Cubic Mo6GaGe from first principles

This crystal was modelled from Mo3Ge (Pm-3n) by replacing 50% of the Ge by Ga in an ordered pattern.

r2SCAN: meta-GGA DFT (VASP), gave the structure
PET-OMAD-S: machine-learned potential, relaxed for itself

Computing times, on virtual CPUs of a shared Intel Xeon server
Method | k-points | One run
r2SCAN (VASP) | 7×7×7 | not given
SCAN (GPAW) | 7×7×7 | 3.1 min on 2 CPUs
TM (VASP) | 7×7×7 | not given
HSE06 (VASP) | 6×6×6 | not given
PET-OMAD-S | n/a | under 1 s on 1 CPU
One run is the wall time to compute the 8-atom cell from scratch, at fixed geometry with those k-points, plus any analysis of its bands, orbitals and charges, which differs between methods. HSE06 (VASP) takes its exact exchange from every second k-point along each axis.

The thermal expansion is from quasi-harmonic theory to first order, for the perfect crystal. Against 74 measured crystals, r2SCAN's mean coefficient was typically 10% off, and one time in ten 30% or more. PBEsol's was no worse, at 9% and 21%. The phonons were computed in supercells, with k-meshes of their own and a smearing of 0.3 eV. The learned potential's expansion is only a rough guide: typically 10% off PBEsol's, and at times a third or more. A metal's electrons add a small part, which the learned potential leaves out. The heat capacity is that of harmonic phonons and any free electrons at the static lattice, with the work of expansion. Against 65 measured crystals, the heat capacity in r2SCAN or PBEsol was typically 1.5% off, and one time in ten 5% or more.

Property | r2SCAN | PET-OMAD-S
Formation energy (eV/atom) | −0.181 | −0.206
Volume per atom (Å³) | 15.08 | 14.78
Mean linear thermal expansion coefficient at 300 K (10⁻⁶/K) | 6.27 | 6.34
Heat capacity at constant pressure at 300 K (J/(K·mol of atoms)) | 23.6 | 23.3

It has no band gap in r2SCAN, and the states at the Fermi level are mainly Mo d. It has none in HSE06 either.

At 0 K, r2SCAN finds no imaginary vibration at the zone centre. Its r2SCAN energy of mixing from Mo3Ge and Mo3Ga in the Pm-3n structure is −9 meV/atom.

The crystal is cubic (Pm-3). Its primitive cell in extended XYZ format, in Å:
8
Lattice="4.9415 0 0 0 4.9415 0 0 0 4.9415" pbc="T T T"
Ga 0 0 0
Ge 2.471 2.471 2.471
Mo 1.237 0 2.471
Mo 3.705 0 2.471
Mo 2.471 3.705 0
Mo 2.471 1.237 0
Mo 0 2.471 3.705
Mo 0 2.471 1.237